Relaxed structures: Ta4Cr9

One point defect at a time was put into Ta4Cr9: Ta vacancy (16-fold site); C interstitial. The perfect cell has 52 atoms. Its lattice was held, and the atoms relaxed.

Ta4Cr9 (R-3m), relaxed in r2SCAN:
{"group": "R-3m", "cell": {"a": 4.785, "c": 26.601}, "sites": [["Cr", "3a", 0, 0, 0], ["Cr", "6c", 0, 0, 0.4579], ["Cr", "18h", 0.0023, 0.5012, 0.4093], ["Ta", "6c", 0, 0, 0.1675], ["Ta", "6c", 0, 0, 0.3529]]}

Ta4Cr9 (R-3m), relaxed in PBEsol:
{"group": "R-3m", "cell": {"a": 4.76, "c": 26.453}, "sites": [["Cr", "3a", 0, 0, 0], ["Cr", "6c", 0, 0, 0.4575], ["Cr", "18h", 0.0023, 0.5011, 0.4094], ["Ta", "6c", 0, 0, 0.1675], ["Ta", "6c", 0, 0, 0.353]]}

Ta4Cr9 (R-3m), relaxed in r2SCAN+rVV10:
{"group": "R-3m", "cell": {"a": 4.772, "c": 26.545}, "sites": [["Cr", "3a", 0, 0, 0], ["Cr", "6c", 0, 0, 0.4578], ["Cr", "18h", 0.0023, 0.5011, 0.4093], ["Ta", "6c", 0, 0, 0.1675], ["Ta", "6c", 0, 0, 0.3529]]}

A neutral Ta vacancy (16-fold site) in Ta4Cr9 (R-3m), 52-atom cell, relaxed in r2SCAN:
{"group": "R3m", "cell": {"a": 9.569, "c": 26.601}, "sites": [["Cr", "3a", 0, 0, 0.0427], ["Cr", "3a", 0, 0, 0.501], ["Cr", "3a", 0, 0, 0.9567], ["Cr", "9b", 0.0006, 0.5003, 0.0422], ["Cr", "9b", 0.0034, 0.5017, 0.4998], ["Cr", "9b", 0.0826, 0.1651, 0.7572], ["Cr", "9b", 0.0847, 0.1693, 0.576], ["Cr", "9b", 0.1656, 0.0828, 0.2425], ["Cr", "9b", 0.1672, 0.3344, 0.2914], ["Cr", "9b", 0.168, 0.084, 0.425], ["Cr", "18c", 0.0012, 0.2509, 0.0905], ["Cr", "18c", 0.0877, 0.4206, 0.5756], ["Ta", "3a", 0, 0, 0.1465], ["Ta", "3a", 0, 0, 0.3334], ["Ta", "3a", 0, 0, 0.6675], ["Ta", "9b", 0.0006, 0.5003, 0.8531], ["Ta", "9b", 0.1667, 0.3335, 0.6651], ["Ta", "9b", 0.1673, 0.3346, 0.0006], ["Ta", "9b", 0.171, 0.3421, 0.4814]]}

A neutral Ta vacancy (16-fold site) in Ta4Cr9 (R-3m), 52-atom cell, relaxed in PBEsol:
{"group": "R3m", "cell": {"a": 9.52, "c": 26.453}, "sites": [["Cr", "3a", 0, 0, 0.0434], ["Cr", "3a", 0, 0, 0.5009], ["Cr", "3a", 0, 0, 0.9564], ["Cr", "9b", 0.001, 0.5005, 0.0426], ["Cr", "9b", 0.0032, 0.5016, 0.4998], ["Cr", "9b", 0.0826, 0.1652, 0.7571], ["Cr", "9b", 0.0846, 0.1692, 0.576], ["Cr", "9b", 0.1656, 0.0828, 0.2426], ["Cr", "9b", 0.1672, 0.3343, 0.291], ["Cr", "9b", 0.1679, 0.084, 0.4249], ["Cr", "18c", 0.0012, 0.2508, 0.0905], ["Cr", "18c", 0.0878, 0.4205, 0.5756], ["Ta", "3a", 0, 0, 0.1468], ["Ta", "3a", 0, 0, 0.3333], ["Ta", "3a", 0, 0, 0.6674], ["Ta", "9b", 0.0004, 0.5002, 0.8531], ["Ta", "9b", 0.1667, 0.3335, 0.6651], ["Ta", "9b", 0.1673, 0.3345, 0.0006], ["Ta", "9b", 0.1709, 0.3418, 0.4813]]}

A neutral Ta vacancy (16-fold site) in Ta4Cr9 (R-3m), 52-atom cell, relaxed in r2SCAN+rVV10:
{"group": "R3m", "cell": {"a": 9.544, "c": 26.545}, "sites": [["Cr", "3a", 0, 0, 0.0428], ["Cr", "3a", 0, 0, 0.501], ["Cr", "3a", 0, 0, 0.9565], ["Cr", "9b", 0.0006, 0.5003, 0.0423], ["Cr", "9b", 0.0036, 0.5018, 0.4998], ["Cr", "9b", 0.0826, 0.1651, 0.7573], ["Cr", "9b", 0.0847, 0.1693, 0.576], ["Cr", "9b", 0.1656, 0.0828, 0.2425], ["Cr", "9b", 0.1671, 0.3343, 0.2913], ["Cr", "9b", 0.168, 0.084, 0.425], ["Cr", "18c", 0.0012, 0.2508, 0.0904], ["Cr", "18c", 0.0878, 0.4206, 0.5756], ["Ta", "3a", 0, 0, 0.1466], ["Ta", "3a", 0, 0, 0.3334], ["Ta", "3a", 0, 0, 0.6676], ["Ta", "9b", 0.0006, 0.5003, 0.853], ["Ta", "9b", 0.1667, 0.3335, 0.6651], ["Ta", "9b", 0.1673, 0.3346, 0.0006], ["Ta", "9b", 0.171, 0.3421, 0.4814]]}

A neutral C interstitial in Ta4Cr9 (R-3m), 52-atom cell, relaxed in r2SCAN:
53
Lattice="-4.7845 8.2871 0 -4.7845 -8.2871 0 4.7845 -2.7624 8.8671" pbc="T T T"
Cr -7.168 4.142 0.011
Cr -4.779 8.28 0.011
Ta -4.774 -5.531 0.535
Ta -7.141 -1.379 0.488
Ta -2.367 -1.396 0.506
Ta -4.768 2.73 0.488
Cr -3.506 4.787 1.927
Cr -3.555 -7.62 2.038
Cr -2.355 -5.542 2.038
Cr -5.919 -3.452 2
Cr -3.559 -3.464 2.024
Cr -1.13 -3.467 1.973
Cr -4.739 -1.389 2.009
Cr 0.046 -1.432 1.973
Cr -5.968 0.683 2.011
Cr -3.559 0.655 2.009
Cr -1.172 0.671 2.024
Cr -2.362 2.709 2
Cr -4.732 -5.555 3.298
Cr -7.118 -1.384 3.283
Cr -2.4 -1.377 3.332
Cr -4.752 2.713 3.283
Ta 0.354 -2.967 4.282
Ta -2.429 -6.885 4.406
Ta -2.277 -4.05 4.436
Ta -4.732 -2.738 4.407
Ta -0.024 -0.146 4.436
Ta -2.387 1.324 4.407
Ta -2.167 4.014 4.431
Ta -4.836 0.029 4.46
C -1.225 -2.055 5.07
Cr 0.022 -5.546 5.536
Cr 2.422 -1.39 5.536
Cr 0.045 2.736 5.535
Cr -2.678 -1.216 5.749
Cr -1.218 -7.584 6.844
Cr -2.372 -5.495 6.814
Cr 1.273 -3.497 6.814
Cr -1.187 -3.418 6.77
Cr -0.025 -1.406 6.77
Cr 1.18 0.658 6.814
Cr -2.366 2.759 6.836
Cr -1.18 4.812 6.836
Cr -3.603 -3.473 6.856
Cr -4.845 -1.363 6.884
Cr -3.634 0.734 6.884
Cr -1.186 0.714 6.856
Ta 0.015 -5.521 8.335
Ta 2.396 -1.396 8.335
Ta 0.03 2.745 8.319
Ta -2.405 -1.374 8.394
Cr -2.376 -6.916 8.833
Cr 0.01 -2.768 8.81

A neutral C interstitial in Ta4Cr9 (R-3m), 52-atom cell, relaxed in PBEsol:
53
Lattice="-4.7601 8.2447 0 -4.7601 -8.2447 0 4.7601 -2.7482 8.8176" pbc="T T T"
Cr -2.372 -4.123 0.012
Cr 0.004 -0.007 0.012
Ta -4.749 -5.503 0.533
Ta -7.105 -1.372 0.486
Ta -2.356 -1.388 0.503
Ta -4.745 2.717 0.486
Cr -3.488 4.762 1.919
Cr -3.539 -7.582 2.029
Cr -2.343 -5.511 2.029
Cr -5.888 -3.435 1.988
Cr -3.539 -3.443 2.014
Cr -1.122 -3.447 1.966
Cr -4.715 -1.382 1.999
Cr 0.044 -1.427 1.966
Cr -5.937 0.679 2
Cr -3.541 0.652 1.999
Cr -1.168 0.664 2.014
Cr -2.349 2.694 1.988
Cr -4.708 -5.526 3.266
Cr -7.082 -1.375 3.254
Cr -2.379 -1.375 3.312
Cr -4.731 2.699 3.254
Ta 0.361 -2.957 4.262
Ta -2.415 -6.851 4.379
Ta -2.263 -4.029 4.411
Ta -4.705 -2.725 4.382
Ta -0.022 -0.148 4.411
Ta -4.806 0.027 4.435
Ta -2.373 1.315 4.382
Ta -2.149 3.989 4.405
C -1.222 -2.043 5.037
Cr 0.019 -5.517 5.515
Cr 2.407 -1.381 5.515
Cr 0.047 2.721 5.516
Cr -2.671 -1.206 5.733
Cr -1.185 -3.398 6.725
Cr -0.03 -1.397 6.725
Cr -1.212 -7.545 6.801
Cr -2.362 -5.467 6.775
Cr -3.585 -3.454 6.816
Cr 1.264 -3.478 6.776
Cr -4.822 -1.356 6.845
Cr -3.617 0.731 6.845
Cr -1.181 0.709 6.816
Cr 1.174 0.656 6.775
Cr -2.353 2.746 6.797
Cr -1.175 4.788 6.797
Ta 0.013 -5.491 8.285
Ta 2.382 -1.388 8.285
Ta 0.03 2.731 8.273
Ta -2.392 -1.367 8.35
Cr -2.363 -6.88 8.783
Cr 0.01 -2.754 8.762

A neutral C interstitial in Ta4Cr9 (R-3m), 52-atom cell, relaxed in r2SCAN+rVV10:
53
Lattice="-4.7719 8.2652 0 -4.7719 -8.2652 0 4.7719 -2.7551 8.8484" pbc="T T T"
Cr -7.149 4.131 0.011
Cr -4.766 8.258 0.011
Ta -4.761 -5.516 0.534
Ta -7.122 -1.376 0.486
Ta -2.361 -1.392 0.504
Ta -4.756 2.723 0.486
Cr -3.497 4.774 1.923
Cr -3.546 -7.6 2.034
Cr -2.349 -5.527 2.034
Cr -3.55 -3.454 2.02
Cr -1.127 -3.458 1.97
Cr -5.904 -3.443 1.996
Cr -4.726 -1.385 2.005
Cr 0.045 -1.428 1.97
Cr -5.952 0.681 2.007
Cr -3.549 0.653 2.005
Cr -1.169 0.669 2.02
Cr -2.356 2.702 1.996
Cr -4.72 -5.54 3.289
Cr -7.099 -1.381 3.273
Cr -2.392 -1.374 3.324
Cr -4.74 2.706 3.273
Ta 0.355 -2.96 4.273
Ta -2.422 -6.867 4.396
Ta -2.272 -4.041 4.427
Ta -4.72 -2.732 4.398
Ta -0.023 -0.145 4.427
Ta -2.38 1.321 4.398
Ta -2.162 4.003 4.421
Ta -4.822 0.029 4.45
C -1.223 -2.049 5.058
Cr 0.023 -5.531 5.527
Cr 2.415 -1.387 5.527
Cr 0.045 2.729 5.526
Cr -2.673 -1.212 5.738
Cr -1.215 -7.564 6.829
Cr -2.365 -5.481 6.799
Cr -3.594 -3.464 6.84
Cr 1.268 -3.487 6.799
Cr -1.184 -3.41 6.756
Cr -0.025 -1.402 6.756
Cr -1.183 0.711 6.84
Cr 1.178 0.656 6.799
Cr -2.359 2.752 6.821
Cr -1.177 4.8 6.821
Cr -4.833 -1.36 6.869
Cr -3.625 0.733 6.869
Ta 0.015 -5.506 8.318
Ta 2.39 -1.392 8.318
Ta 0.03 2.738 8.302
Ta -2.399 -1.37 8.377
Cr -2.369 -6.897 8.814
Cr 0.01 -2.761 8.792
